Relaxed structures: V2MnFe

The amount of Cr in V2MnFe was varied, by putting it in place of one Fe atom in cells of 32 and 16 atoms. In each cell the atoms and the lattice relaxed.

V2MnFe (P4/mmm), spin-polarized, relaxed in r2SCAN (doubtful):
{"group": "P4/mmm", "cell": {"a": 2.979, "c": 5.972}, "sites": [["Fe", "1a", 0, 0, 0], ["Mn", "1b", 0, 0, 0.5], ["V", "2h", 0.5, 0.5, 0.2462]]}

Cr substituting for Fe in V2MnFe (P4/mmm), 12.5% Cr, spin-polarized, relaxed in PBE:
{"group": "I4/mmm", "cell": {"a": 8.132, "c": 11.466}, "sites": [["Cr", "2a", 0, 0, 0], ["Fe", "2b", 0, 0, 0.5], ["Fe", "4c", 0, 0.5, 0], ["Fe", "8h", 0.2481, 0.2481, 0.5], ["Mn", "4d", 0, 0.5, 0.25], ["Mn", "4e", 0, 0, 0.2516], ["Mn", "8f", 0.25, 0.25, 0.25], ["V", "16n", 0, 0.2491, 0.1257], ["V", "16n", 0, 0.2504, 0.3735]]}

Cr substituting for Fe in V2MnFe (P4/mmm), 12.5% Cr, spin-polarized, relaxed in r2SCAN (doubtful):
{"group": "I4/mmm", "cell": {"a": 8.421, "c": 11.917}, "sites": [["Cr", "2a", 0, 0, 0], ["Fe", "2b", 0, 0, 0.5], ["Fe", "4c", 0, 0.5, 0], ["Fe", "8h", 0.2485, 0.2485, 0], ["Mn", "4d", 0, 0.5, 0.25], ["Mn", "4e", 0, 0, 0.2492], ["Mn", "8f", 0.25, 0.25, 0.25], ["V", "16n", 0, 0.2495, 0.3769], ["V", "16n", 0, 0.251, 0.1236]]}

Cr substituting for Fe in V2MnFe (P4/mmm), 25% Cr, spin-polarized, relaxed in PBE:
{"group": "I4/mmm", "cell": {"a": 5.749, "c": 11.475}, "sites": [["Cr", "2a", 0, 0, 0], ["Fe", "2b", 0, 0, 0.5], ["Fe", "4c", 0, 0.5, 0], ["Mn", "4d", 0, 0.5, 0.25], ["Mn", "4e", 0, 0, 0.2512], ["V", "16m", 0.2488, 0.2488, 0.126]]}

Cr substituting for Fe in V2MnFe (P4/mmm), 25% Cr, spin-polarized, relaxed in r2SCAN (doubtful):
{"group": "I4/mmm", "cell": {"a": 5.944, "c": 11.905}, "sites": [["Cr", "2a", 0, 0, 0], ["Fe", "2b", 0, 0, 0.5], ["Fe", "4c", 0, 0.5, 0], ["Mn", "4d", 0, 0.5, 0.25], ["Mn", "4e", 0, 0, 0.2507], ["V", "16m", 0.2493, 0.2493, 0.3763]]}
